Relaxed structures: In3NAsSb

One point defect at a time was put into In3NAsSb: N vacancy; In vacancy (site 1 of 3); In vacancy (site 2 of 3). The perfect cell has 36 atoms. Its lattice was held, and the atoms relaxed.

In3NAsSb (Cm), relaxed in r2SCAN+D3(BJ):
{"group": "Cm", "cell": {"a": 13.792, "b": 4.104, "c": 5.805, "beta": 114.72}, "sites": [["As", "2a", 0.4954, 0.5, 0.9885], ["In", "2a", 0.1892, 0, 0.9983], ["In", "2a", 0.3413, 0.5, 0.5252], ["In", "2a", 0.4697, 0, 0.237], ["N", "2a", 0.3361, 0, 0.3402], ["Sb", "2a", 0.1684, 0.5, 0.6608]]}

A neutral N vacancy in In3NAsSb (Cm), 36-atom cell, relaxed in r2SCAN:
35
Lattice="-6.9416 -6.1859 -0.0354 6.9416 -6.1859 0.0354 -4.9942 0 10.5492" pbc="T T T"
As 6.859 -6.186 0.127
In -2.598 -8.241 0.786
In -2.598 -4.131 0.786
In 4.324 -6.186 0.873
N -3.109 -10.309 1.732
N -3.109 -2.063 1.732
N -3.098 -6.186 1.751
In 1.674 -8.231 1.97
In 1.674 -4.141 1.97
In -5.247 -6.186 2.05
Sb -6.268 -8.292 3.566
Sb 0.672 -6.186 3.591
Sb -6.268 -4.08 3.566
In -2.161 -10.314 3.69
In -2.182 -6.186 3.72
In -2.161 -2.058 3.69
As -2.605 -8.264 5.289
As -9.439 -6.186 5.27
As -2.605 -4.108 5.289
In -5.135 -8.507 6.175
In 1.876 -6.186 6.155
In -5.135 -3.865 6.175
N 1.289 -8.094 7.134
In -7.384 -6.186 7.089
N 1.289 -4.278 7.134
In -0.878 -8.225 7.336
In -0.878 -4.147 7.336
In -4.793 -6.186 8.708
Sb -8.762 -8.13 8.751
Sb -8.762 -4.242 8.751
Sb -1.959 -6.186 8.887
In -4.664 -10.342 9.039
In -4.664 -2.029 9.039
As -5.061 -8.19 10.501
As -5.061 -4.182 10.501

A neutral N vacancy in In3NAsSb (Cm), 36-atom cell, relaxed in PBEsol:
35
Lattice="-6.9173 -6.1064 -0.0131 6.9173 -6.1064 0.0131 -5.0107 0 10.5888" pbc="T T T"
As 6.836 -6.106 0.132
In -2.604 -8.119 0.787
In -2.604 -4.094 0.787
In 4.313 -6.106 0.879
N -3.107 -10.161 1.733
N -3.107 -2.052 1.733
N -3.093 -6.106 1.786
In 1.662 -8.133 1.935
In 1.662 -4.08 1.935
In -5.235 -6.106 2.086
Sb 0.642 -10.114 3.635
Sb 0.657 -6.106 3.606
Sb 0.642 -2.099 3.635
In -2.193 -10.177 3.702
In -2.193 -2.036 3.702
In -2.19 -6.106 3.751
As -2.624 -8.163 5.336
As 4.387 -6.106 5.349
As -2.624 -4.05 5.336
In -5.139 -8.374 6.241
In 1.823 -6.106 6.187
In -5.139 -3.839 6.241
In -7.189 -6.106 6.889
N 1.249 -7.998 7.166
N 1.249 -4.215 7.166
In -0.907 -8.171 7.384
In -0.907 -4.042 7.384
In -4.783 -6.106 8.713
Sb -8.755 -7.864 8.774
Sb -8.755 -4.349 8.774
Sb -1.967 -6.106 8.934
In -4.669 -10.211 9.083
In -4.669 -2.001 9.083
As -5.085 -8.067 10.534
As -5.085 -4.146 10.534

A neutral N vacancy in In3NAsSb (Cm), 36-atom cell, relaxed in r2SCAN+D3(BJ):
35
Lattice="-6.9123 -6.1553 -0.039 6.9123 -6.1553 0.039 -4.9673 0 10.4945" pbc="T T T"
As 6.828 -6.155 0.138
In -2.585 -8.199 0.779
In -2.585 -4.112 0.779
In 4.305 -6.155 0.875
N -3.093 -10.254 1.716
N -3.082 -6.155 1.737
N -3.093 -2.057 1.716
In 1.666 -8.192 1.955
In -5.224 -6.155 2.04
In 1.666 -4.118 1.955
Sb -6.238 -8.252 3.556
Sb 0.673 -6.155 3.578
Sb -6.238 -4.058 3.556
In -2.15 -10.26 3.67
In -2.168 -6.155 3.701
In -2.15 -2.051 3.67
As -9.399 -6.155 5.238
As -2.597 -8.222 5.265
As -2.597 -4.089 5.265
In 1.872 -6.155 6.131
In -5.114 -8.443 6.163
In -5.114 -3.867 6.163
In -7.341 -6.155 7.026
N 1.289 -8.057 7.101
N 1.289 -4.254 7.101
In -0.871 -8.187 7.297
In -0.871 -4.124 7.297
In -4.765 -6.155 8.627
Sb -8.722 -8.079 8.701
Sb -8.722 -4.232 8.701
Sb -1.946 -6.155 8.847
In -4.64 -10.289 8.997
In -4.64 -2.021 8.997
As -5.032 -8.137 10.441
As -5.032 -4.174 10.441

A neutral In vacancy (site 1 of 3) in In3NAsSb (Cm), 36-atom cell, relaxed in r2SCAN (doubtful: the result may have an error that comes from the set-up or the analysis):
35
Lattice="-6.9416 -6.1859 -0.0354 6.9416 -6.1859 0.0354 -4.9942 0 10.5492" pbc="T T T"
As -0.001 -8.277 0.12
As -6.942 -6.157 0.085
In -2.56 -8.137 0.835
In -2.428 -4.124 0.779
In 4.382 -6.297 0.87
N -3.012 -6.119 1.756
N -3.012 -2.129 1.756
N -3.036 -10.31 1.865
In 1.789 -8.819 2.134
In -5.153 -5.615 2.099
In 1.727 -4.124 2.123
Sb -1.758 -10.31 3.545
Sb -6.116 -7.988 3.468
Sb 0.826 -6.446 3.503
In -2 -6.194 3.674
In -2 -2.053 3.674
As -2.499 -12.285 5.201
As -2.499 -8.335 5.201
As -2.532 -4.124 5.221
In -5.197 -4.124 5.965
In -5.068 -8.315 6.079
In 1.874 -6.119 6.114
N -5.593 -10.31 7.021
N -5.516 -6.343 7.038
N 1.426 -8.091 7.074
In -0.72 -8.289 7.223
In -7.661 -6.145 7.188
In -0.823 -4.124 7.265
Sb -8.743 -8.204 8.808
Sb -1.801 -6.23 8.843
Sb -8.774 -4.124 8.815
In -4.72 -10.31 9.023
In -4.623 -6.255 9.001
In -4.623 -1.993 9.001
As -4.914 -4.124 10.529

A neutral In vacancy (site 1 of 3) in In3NAsSb (Cm), 36-atom cell, relaxed in PBEsol (doubtful: the result may have an error that comes from the set-up or the analysis):
35
Lattice="-6.9173 -6.1064 -0.0131 6.9173 -6.1064 0.0131 -5.0107 0 10.5888" pbc="T T T"
As 0.014 -8.152 0.144
As -6.903 -6.096 0.131
In -2.407 -4.071 0.793
In -2.538 -8.049 0.869
In 4.379 -6.199 0.882
N -3.001 -6.039 1.777
N -3.001 -2.103 1.777
N -3.003 -10.177 1.881
In -5.131 -5.539 2.139
In 1.74 -4.071 2.118
In 1.786 -8.709 2.152
Sb -6.102 -7.886 3.495
Sb 0.815 -6.363 3.508
Sb -1.705 -10.177 3.571
In -1.997 -6.095 3.696
In -1.997 -2.047 3.696
As -2.515 -12.127 5.214
As -2.515 -8.227 5.214
As -2.584 -4.071 5.265
In -5.304 -4.071 5.872
In -5.075 -8.22 6.11
In 1.842 -6.028 6.123
N -5.608 -10.177 7.07
N 1.402 -7.977 7.07
N -5.515 -6.271 7.057
In -0.731 -8.193 7.2
In -7.648 -6.056 7.187
In -0.859 -4.071 7.272
Sb -8.746 -8.075 8.881
Sb -1.828 -6.173 8.894
Sb -8.796 -4.071 8.878
In -4.646 -6.175 9.014
In -4.646 -1.967 9.014
In -4.761 -10.177 9.079
As -4.914 -4.071 10.568

A neutral In vacancy (site 1 of 3) in In3NAsSb (Cm), 36-atom cell, relaxed in r2SCAN+D3(BJ) (doubtful: the result may have an error that comes from the set-up or the analysis):
35
Lattice="-6.9123 -6.1553 -0.039 6.9123 -6.1553 0.039 -4.9673 0 10.4945" pbc="T T T"
As -0.001 -8.23 0.13
As -6.913 -6.132 0.091
In -2.552 -8.1 0.835
In -2.418 -4.104 0.775
In 4.36 -6.262 0.874
N -3.002 -6.089 1.747
N -3.002 -2.119 1.747
N -3.015 -10.259 1.849
In 1.776 -8.78 2.139
In -5.136 -5.583 2.1
In 1.724 -4.104 2.112
Sb -1.727 -10.259 3.521
Sb -6.089 -7.95 3.45
Sb 0.824 -6.412 3.489
In -1.989 -6.159 3.658
In -1.99 -2.048 3.658
As -2.483 -12.219 5.17
As -2.483 -8.298 5.17
As -2.531 -4.104 5.203
In -5.197 -4.104 5.892
In -5.039 -8.277 6.048
In 1.873 -6.086 6.087
N -5.565 -10.259 6.987
N 1.432 -8.056 7.03
N -5.481 -6.307 6.991
In -7.62 -6.108 7.137
In -0.708 -8.254 7.176
In -0.819 -4.104 7.229
Sb -8.698 -8.156 8.762
Sb -1.786 -6.207 8.801
Sb -8.738 -4.104 8.77
In -4.701 -10.259 8.986
In -4.596 -6.222 8.951
In -4.596 -1.985 8.951
As -4.885 -4.104 10.476

A neutral In vacancy (site 2 of 3) in In3NAsSb (Cm), 36-atom cell, relaxed in r2SCAN (doubtful: the result may have an error that comes from the set-up or the analysis):
35
Lattice="-6.9416 -6.1859 -0.0354 6.9416 -6.1859 0.0354 -4.9942 0 10.5492" pbc="T T T"
As -0.09 -8.298 0.012
As -0.09 -4.074 0.012
As -6.94 -6.186 0.138
In 4.381 -6.186 0.819
In -2.614 -8.111 0.898
In -2.614 -4.261 0.898
N -3.1 -10.252 1.75
N -2.962 -6.186 1.807
N -3.1 -2.12 1.75
In 1.7 -8.402 1.983
In 1.7 -3.97 1.983
Sb -6.224 -7.694 3.402
Sb -6.224 -4.678 3.402
Sb 0.714 -6.186 3.545
In -2.109 -10.359 3.682
In -2.142 -6.186 3.725
In -2.109 -2.013 3.682
As -2.552 -8.287 5.263
As -2.552 -4.085 5.263
As 4.345 -6.186 5.365
In -5.129 -8.217 6.033
In -5.129 -4.154 6.033
In 1.822 -6.186 6.124
N -5.639 -10.278 6.991
N -5.639 -2.093 6.991
N -5.599 -6.186 7.063
In -7.754 -6.186 7.242
In -0.845 -8.303 7.267
In -0.845 -4.069 7.267
Sb -1.883 -6.186 8.842
Sb -8.852 -8.219 8.886
Sb -8.852 -4.152 8.886
In -4.777 -10.397 9.001
In -4.688 -6.186 9.031
In -4.777 -1.975 9.001

A neutral In vacancy (site 2 of 3) in In3NAsSb (Cm), 36-atom cell, relaxed in PBEsol (doubtful: the result may have an error that comes from the set-up or the analysis):
35
Lattice="-6.9173 -6.1064 -0.0131 6.9173 -6.1064 0.0131 -5.0107 0 10.5888" pbc="T T T"
As -0.092 -8.189 0.013
As -0.092 -4.024 0.013
As -6.87 -6.106 0.238
In 4.387 -6.106 0.821
In -2.608 -8.013 0.909
In -2.608 -4.2 0.909
N -3.087 -10.124 1.759
N -3.01 -6.106 1.829
N -3.087 -2.088 1.759
In 1.693 -8.279 1.982
In 1.693 -3.933 1.982
Sb -6.199 -7.604 3.397
Sb -6.199 -4.609 3.397
Sb 0.678 -6.106 3.557
In -2.092 -10.218 3.687
In -2.174 -6.106 3.74
In -2.092 -1.995 3.687
As -2.568 -8.185 5.293
As 4.311 -6.106 5.348
As -2.568 -4.027 5.293
In -5.142 -8.123 6.049
In -5.142 -4.089 6.049
In 1.794 -6.106 6.13
N -5.639 -10.159 7.034
N -5.639 -2.054 7.034
N -5.597 -6.106 7.078
In -0.865 -8.193 7.287
In -7.746 -6.106 7.255
In -0.865 -4.019 7.287
Sb -8.857 -8.103 8.939
Sb -1.904 -6.106 8.891
Sb -8.857 -4.11 8.939
In -4.797 -10.282 9.047
In -4.705 -6.106 9.048
In -4.797 -1.93 9.047

A neutral In vacancy (site 2 of 3) in In3NAsSb (Cm), 36-atom cell, relaxed in r2SCAN+D3(BJ) (doubtful: the result may have an error that comes from the set-up or the analysis):
35
Lattice="-6.9123 -6.1553 -0.039 6.9123 -6.1553 0.039 -4.9673 0 10.4945" pbc="T T T"
As -0.096 -8.256 0.015
As -0.096 -4.055 0.015
As -6.897 -6.155 0.155
In 4.367 -6.155 0.822
In -2.612 -8.073 0.896
In -2.612 -4.238 0.896
N -3.083 -10.205 1.735
N -3.083 -2.105 1.735
N -2.981 -6.155 1.803
In 1.692 -8.358 1.974
In 1.692 -3.952 1.974
Sb -6.183 -7.656 3.37
Sb -6.183 -4.655 3.37
Sb 0.708 -6.155 3.529
In -2.086 -10.307 3.658
In -2.137 -6.155 3.708
In -2.086 -2.004 3.658
As -2.538 -8.249 5.237
As -2.538 -4.061 5.237
As 4.33 -6.155 5.336
In -5.103 -8.181 5.998
In -5.103 -4.129 5.998
In 1.817 -6.155 6.096
N -5.607 -10.23 6.952
N -5.567 -6.155 7.017
N -5.607 -2.081 6.952
In -0.837 -8.261 7.231
In -7.717 -6.155 7.197
In -0.837 -4.049 7.231
Sb -8.812 -8.178 8.839
Sb -1.869 -6.155 8.803
Sb -8.812 -4.133 8.839
In -4.753 -10.349 8.959
In -4.665 -6.155 8.983
In -4.753 -1.961 8.959
